Au3NbS3Te (R3m)

This crystal was built from Cu3NbSe3Te (R3m) by replacing Cu by Au, then replacing Se by S.

Method
HSE06: hybrid DFT (our DFT code), gave the structure
r2SCAN: meta-GGA DFT (our DFT code), relaxed for itself
PET-OMat-S+D3(BJ): machine-learned potential, relaxed for itself
revTPSS: meta-GGA DFT (VASP), at the HSE06 geometry

Computing times, on virtual CPUs of a shared AMD EPYC server
Method | k-points | One run
HSE06 (our DFT code) | 4×4×4 | 88 s on 2 CPUs
r2SCAN (our DFT code) | 4×4×4 | 49 s on 1 CPU
revTPSS (VASP) | 4×4×4 | not given
MS1 (VASP) | 4×4×4 | not given
HISS (our DFT code) | 3×3×3 | 73 s on 1 CPU
PET-OMat-S+D3(BJ) | n/a | under 1 s on 1 CPU
PBEsol+DMFT (w2dynamics) | 6×6×6 | not given
One run is the wall time to compute the 8-atom cell from scratch, at fixed geometry with those k-points, plus any analysis of its bands, orbitals and charges, which differs between methods. Semilocal runs correct the energies, forces and stresses of HISS (our DFT code) for a coarse k-mesh, and a single run's time leaves them out. DMFT's k-points and times are for primitive cells, which can have fewer atoms, and one run covers its bands and all the iterations of its loop.

Spin-orbit coupling is left out of the properties listed below, though the crystal holds Te. The formation energy's elemental references include the S8 molecule.

Structure
Trigonal, R3m (No. 160, hexagonal axes), with a = 8.703 Å, c = 9.965 Å
Au 9b (0.1696, 0.3393, 0.000)
S 9b (0.2905, 0.1452, 0.085)
Nb 3a (0, 0, 0.164)
Te 3a (0, 0, 0.441)

Stability
At 0 K, HSE06 finds no imaginary vibration at the zone centre, though PET-OMat-S+D3(BJ) finds a vibration that is very soft or unstable.

Properties
Band gap (eV): HSE06 gives 1.43, r2SCAN gives 0.91, revTPSS gives 0.73
Formation energy (eV/atom): HSE06 gives −0.423, r2SCAN gives −0.407, PET-OMat-S+D3(BJ) gives −0.276
Volume per atom (Å³): HSE06 gives 27.24, r2SCAN gives 26.81, PET-OMat-S+D3(BJ) gives 25.92
Bulk modulus (GPa): PET-OMat-S+D3(BJ) gives 36
Harmonic-mean electron mass (m_e): r2SCAN gives 0.277, revTPSS gives 0.276
Harmonic-mean hole mass (m_e): r2SCAN gives 0.47, revTPSS gives 0.48
Shear modulus (GPa): PET-OMat-S+D3(BJ) gives 17
Debye temperature from elasticity (K): PET-OMat-S+D3(BJ) gives 174

In HSE06 the gap is indirect. Dynamical mean-field theory (PBEsol+DMFT in w2dynamics; U = 3 eV and J = 0.48 eV on Nb d; a static U of 3 eV on S p and 2 eV on Te p) describes the paramagnet at 600 K. Such results depend on U and J, and a gap is typically 0.6 eV off. The paramagnet is an insulator, whose states are 2% Nb d just below the gap and 49% just above. It has a gap of about 0.9 eV and no large unscreened d moment.